Zr3TiC2Pb2 (P3m1)

This crystal was derived from Zr3TiC2Sn2 (P3m1) by replacing Sn by Pb.

r2SCAN: meta-GGA DFT, gave the structure
HSE06: hybrid DFT, relaxed for itself
PBEsol: plane-wave DFT, relaxed for itself
HISS+SOC: hybrid DFT, relaxed for itself

Computing times, on virtual CPUs of a shared AMD EPYC server
Method | k-points | One run
r2SCAN | 13×13×3 | 68 s on 1 CPU
PBEsol | 13×13×3 | 38 s on 1 CPU
r2SCAN (second run) | 13×13×3 | 40 s on 1 CPU
HSE06 | 11×11×3 | 46 s on 6 CPUs
HISS+SOC | 11×11×3 | 3.5 min on 16 CPUs
PBEsol+DMFT (w2dynamics) | 12×12×2 | not given
One run is the wall time to compute the 8-atom cell from scratch, at fixed geometry with those k-points, plus any analysis of its bands, orbitals and charges, which differs between methods. DMFT's k-points and times are for primitive cells, which can have fewer atoms, and one run covers its bands and all the iterations of its loop.

The formation energy's elemental references include diamond-cubic C. HSE06 tends to make a metal's bands too wide and its moments too large, so a GGA is often nearer to measurement. HISS+SOC tends to make a metal's bands too wide and its moments too large, so a GGA is often nearer to measurement. HISS is a doubly range-separated hybrid on PBE, with exact exchange only at middle range. The density of states is a broadened average over interpolated bands, and can be 20% or more from the value at the Fermi level itself.

The crystal is trigonal (P3m1). Its primitive cell in POSCAR format:
Zr3TiC2Pb2
1.0
1.681 0 2.9116
1.681 0 -2.9116
0 14.6379 0
C Ti Zr Pb
2 1 3 2
Direct
0.6667 0.3333 0.4253
0.6667 0.3333 0.912
0.3333 0.6667 0.8422
0 0 0.9976
0 0 0.341
0.3333 0.6667 0.5096
0 0 0.6818
0.3333 0.6667 0.1695

At 0 K, PBEsol finds no imaginary vibration at the zone centre.

Formation energy (eV/atom): r2SCAN gives −0.786, HSE06 gives −0.776, PBEsol gives −0.729
Volume per atom (Å³): r2SCAN gives 17.91, HSE06 gives 17.61, PBEsol gives 17.44, HISS+SOC gives 17.43
Bulk modulus (GPa): r2SCAN gives 125, HSE06 gives 133, PBEsol gives 126
Density of states at E_F (states/eV per atom): r2SCAN gives 0.45, HSE06 gives 0.37, PBEsol gives 0.48, HISS+SOC gives 0.35
Shear modulus (GPa): r2SCAN gives 77, HSE06 gives 85, PBEsol gives 77
Debye temperature from elasticity (K): r2SCAN gives 374, HSE06 gives 391, PBEsol gives 372
Highest phonon at Γ (cm⁻¹): HSE06 gives 590, PBEsol gives 588

It has no band gap in r2SCAN, and the states at the Fermi level are mainly Zr d and Ti d. It has none in HSE06 or HISS+SOC either. Dynamical mean-field theory (PBEsol+DMFT in w2dynamics; U = 3.7 eV and J = 0.57 eV on Ti d) describes the paramagnet at 600 K. Such results depend on U and J. The paramagnet is a Fermi liquid. It has a mass enhancement of 1.0 and no large unscreened d moment.